Relaxed structures: V2Se3Te

Biaxial strain was applied to a sheet of V2Se3Te in its plane. Positive strain is tensile. Only the atoms relaxed in the strained cells.

A sheet of V2Se3Te, -2.4% biaxial strain in its plane, spin-polarized, relaxed in PBE (Quantum ESPRESSO):
6
Lattice="5.7471 0 0 0 3.3241 0 0 0 16.4615" pbc="T T F"
Se 4.8 1.662 6.497
Se 1.926 0 6.561
V 3.861 0 8.108
V 0.928 1.662 8.097
Se 4.794 1.662 9.719
Te 1.936 0 10.011

A sheet of V2Se3Te, -1.2% biaxial strain in its plane, spin-polarized, relaxed in PBE (Quantum ESPRESSO):
6
Lattice="5.8178 0 0 0 3.3649 0 0 0 16.4615" pbc="T T F"
Se 4.856 1.682 6.509
Se 1.95 0 6.579
V 3.914 0 8.111
V 0.943 1.682 8.099
Se 4.852 1.682 9.713
Te 1.954 0 9.983

A sheet of V2Se3Te, +1.2% biaxial strain in its plane, spin-polarized, relaxed in PBE (Quantum ESPRESSO):
6
Lattice="5.9591 0 0 0 3.4467 0 0 0 16.4615" pbc="T T F"
Se 4.971 1.723 6.529
Se 1.996 0 6.607
V 4.017 0 8.112
V 0.965 1.723 8.1
Se 4.972 1.723 9.695
Te 1.997 0 9.95

A sheet of V2Se3Te, +2.4% biaxial strain in its plane, spin-polarized, relaxed in PBE (Quantum ESPRESSO):
6
Lattice="6.0298 0 0 0 3.4875 0 0 0 16.4615" pbc="T T F"
Se 5.03 1.744 6.538
Se 2.02 0 6.62
V 4.067 0 8.113
V 0.974 1.744 8.098
Se 5.032 1.744 9.687
Te 2.02 0 9.937
